Relaxed structures: ScCuO2

In ScCuO2, one Sc atom in 8 was replaced by La or Ir. All runs used one cell of 32 atoms, in which the atoms and the lattice relaxed.

ScCuO2 (P63/mmc), relaxed in vdW-DF-cx (SIESTA):
{"group": "P6_3/mmc", "cell": {"a": 3.203, "c": 11.43}, "sites": [["Cu", "2c", "1/3", "2/3", 0.25], ["O", "4f", "1/3", "2/3", 0.089], ["Sc", "2a", 0, 0, 0]]}

La substituting for Sc in ScCuO2 (P63/mmc), 1 in 8, relaxed in HSE06 (VASP):
{"group": "P-3m1", "cell": {"a": 6.624, "c": 11.379}, "sites": [["Cu", "2d", "1/3", "2/3", 0.7477], ["Cu", "6i", 0.1773, 0.3545, 0.2532], ["La", "1a", 0, 0, 0], ["O", "2d", "1/3", "2/3", 0.5864], ["O", "2d", "1/3", "2/3", 0.9084], ["O", "6i", 0.1667, 0.3335, 0.4139], ["O", "6i", 0.1825, 0.3649, 0.0922], ["Sc", "1b", 0, 0, 0.5], ["Sc", "3e", 0, 0.5, 0], ["Sc", "3f", 0, 0.5, 0.5]]}

La substituting for Sc in ScCuO2 (P63/mmc), 1 in 8, relaxed in PBEsol (VASP):
{"group": "P-3m1", "cell": {"a": 6.583, "c": 11.285}, "sites": [["Cu", "2d", "1/3", "2/3", 0.7475], ["Cu", "6i", 0.1854, 0.3709, 0.2538], ["La", "1a", 0, 0, 0], ["O", "2d", "1/3", "2/3", 0.5868], ["O", "2d", "1/3", "2/3", 0.9079], ["O", "6i", 0.1667, 0.3334, 0.4136], ["O", "6i", 0.1829, 0.3658, 0.0929], ["Sc", "1b", 0, 0, 0.5], ["Sc", "3e", 0, 0.5, 0], ["Sc", "3f", 0, 0.5, 0.5]]}

La substituting for Sc in ScCuO2 (P63/mmc), 1 in 8, relaxed in r2SCAN (VASP):
{"group": "P-3m1", "cell": {"a": 6.616, "c": 11.369}, "sites": [["Cu", "2d", "1/3", "2/3", 0.7476], ["Cu", "6i", 0.1827, 0.3655, 0.2536], ["La", "1a", 0, 0, 0], ["O", "2d", "1/3", "2/3", 0.587], ["O", "2d", "1/3", "2/3", 0.9078], ["O", "6i", 0.1668, 0.3336, 0.4134], ["O", "6i", 0.183, 0.3659, 0.093], ["Sc", "1b", 0, 0, 0.5], ["Sc", "3e", 0, 0.5, 0], ["Sc", "3f", 0, 0.5, 0.5]]}

La substituting for Sc in ScCuO2 (P63/mmc), 1 in 8, relaxed in vdW-DF-cx (SIESTA):
{"group": "P-3m1", "cell": {"a": 6.581, "c": 11.399}, "sites": [["Cu", "2d", "1/3", "2/3", 0.7476], ["Cu", "6i", 0.1863, 0.3726, 0.2539], ["La", "1a", 0, 0, 0], ["O", "2d", "1/3", "2/3", 0.5864], ["O", "2d", "1/3", "2/3", 0.9085], ["O", "6i", 0.1667, 0.3335, 0.4141], ["O", "6i", 0.1838, 0.3676, 0.0926], ["Sc", "1b", 0, 0, 0.5], ["Sc", "3e", 0, 0.5, 0], ["Sc", "3f", 0, 0.5, 0.5]]}

Ir substituting for Sc in ScCuO2 (P63/mmc), 1 in 8, relaxed in HSE06 (VASP):
{"group": "P-3m1", "cell": {"a": 6.419, "c": 11.435}, "sites": [["Cu", "2d", "1/3", "2/3", 0.7506], ["Cu", "6i", 0.162, 0.324, 0.2502], ["Ir", "1a", 0, 0, 0], ["O", "2d", "1/3", "2/3", 0.5895], ["O", "2d", "1/3", "2/3", 0.9119], ["O", "6i", 0.165, 0.3299, 0.0895], ["O", "6i", 0.1665, 0.3331, 0.4108], ["Sc", "1b", 0, 0, 0.5], ["Sc", "3e", 0, 0.5, 0], ["Sc", "3f", 0, 0.5, 0.5]]}

Ir substituting for Sc in ScCuO2 (P63/mmc), 1 in 8, relaxed in PBEsol (VASP):
{"group": "P-3m1", "cell": {"a": 6.36, "c": 11.394}, "sites": [["Cu", "2d", "1/3", "2/3", 0.7508], ["Cu", "6i", 0.1582, 0.3164, 0.2509], ["Ir", "1a", 0, 0, 0], ["O", "2d", "1/3", "2/3", 0.5906], ["O", "2d", "1/3", "2/3", 0.9116], ["O", "6i", 0.1646, 0.3292, 0.0915], ["O", "6i", 0.1666, 0.3332, 0.4102], ["Sc", "1b", 0, 0, 0.5], ["Sc", "3e", 0, 0.5, 0], ["Sc", "3f", 0, 0.5, 0.5]]}

Ir substituting for Sc in ScCuO2 (P63/mmc), 1 in 8, relaxed in r2SCAN (VASP):
{"group": "P-3m1", "cell": {"a": 6.403, "c": 11.448}, "sites": [["Cu", "2d", "1/3", "2/3", 0.7506], ["Cu", "6i", 0.1589, 0.3177, 0.2506], ["Ir", "1a", 0, 0, 0], ["O", "2d", "1/3", "2/3", 0.5903], ["O", "2d", "1/3", "2/3", 0.9113], ["O", "6i", 0.1653, 0.3306, 0.091], ["O", "6i", 0.1665, 0.333, 0.4101], ["Sc", "1b", 0, 0, 0.5], ["Sc", "3e", 0, 0.5, 0], ["Sc", "3f", 0, 0.5, 0.5]]}

Ir substituting for Sc in ScCuO2 (P63/mmc), 1 in 8, relaxed in vdW-DF-cx (SIESTA):
{"group": "P-3m1", "cell": {"a": 6.35, "c": 11.502}, "sites": [["Cu", "2d", "1/3", "2/3", 0.7508], ["Cu", "6i", 0.1544, 0.3089, 0.2509], ["Ir", "1a", 0, 0, 0], ["O", "2d", "1/3", "2/3", 0.59], ["O", "2d", "1/3", "2/3", 0.9122], ["O", "6i", 0.165, 0.33, 0.0912], ["O", "6i", 0.1665, 0.3331, 0.4107], ["Sc", "1b", 0, 0, 0.5], ["Sc", "3e", 0, 0.5, 0], ["Sc", "3f", 0, 0.5, 0.5]]}
